Y4ZnSi3 (P4/mmm)

Y4ZnSi3 was built from Y4ZnGa3 (P4/mmm) by replacing Ga by Si.

The geometry is from r2SCAN (our DFT code, 500 eV cutoff) under symmetry constraints. Single-point runs followed with the hybrid HSE06 (our DFT code). Values from PBEsol (our DFT code) and the machine-learned potential PET-OMat-S follow a separate relaxation.

Computing times, on virtual CPUs of a shared AMD EPYC server
Method | k-points | One run
r2SCAN (our DFT code) | 7×7×5 | 38 s on 1 CPU
PBEsol (our DFT code) | 7×7×5 | 15 s on 1 CPU
mBEEF (VASP) | 7×7×5 | not given
rSCAN (GPAW) | 7×7×5 | not given
HSE06 (our DFT code) | 6×6×4 | 70 s on 2 CPUs
HISS (our DFT code) | 6×6×4 | 73 s on 2 CPUs
PET-OMat-S | n/a | under 1 s on 1 CPU
One run is the wall time to compute the 8-atom cell from scratch, at fixed geometry with those k-points, plus any analysis of its bands, orbitals and charges, which differs between methods.

A machine-learned potential finds that this structure, once disturbed, distorts and gains at least 53 meV per atom. HSE06 tends to make a metal's bands too wide and its moments too large, so a GGA is often nearer to measurement. The density of states is a broadened average over interpolated bands, and can be 20% or more from the value at the Fermi level itself.

The crystal is tetragonal (P4/mmm). Its primitive cell in extended XYZ format, in Å:
8
Lattice="4.739 0 0 0 4.739 0 0 0 7.776" pbc="T T T"
Zn 0 0 0
Si 0 0 3.888
Si 2.37 2.37 0
Si 2.37 2.37 3.888
Y 0 2.37 1.96
Y 0 2.37 5.816
Y 2.37 0 1.96
Y 2.37 0 5.816

Formation energy (eV/atom): r2SCAN gives −0.493, PBEsol gives −0.522, PET-OMat-S gives −0.476
Volume per atom (Å³): r2SCAN gives 21.83, PBEsol gives 20.95, PET-OMat-S gives 21.82
Bulk modulus (GPa): PBEsol gives 77, PET-OMat-S gives 69
Density of states at E_F (states/eV per atom): r2SCAN gives 0.72, HSE06 gives 0.61, PBEsol gives 0.78
Highest phonon at Γ (cm⁻¹): PBEsol gives 296, PET-OMat-S gives 279

It has no band gap in r2SCAN, and the states at the Fermi level are mainly Y d and Si p. It has none in HSE06 or HISS either.

At 0 K, PBEsol finds no imaginary vibration at the zone centre, though PET-OMat-S finds it unstable, with imaginary vibration in a supercell of 64 atoms (down to 64i cm⁻¹).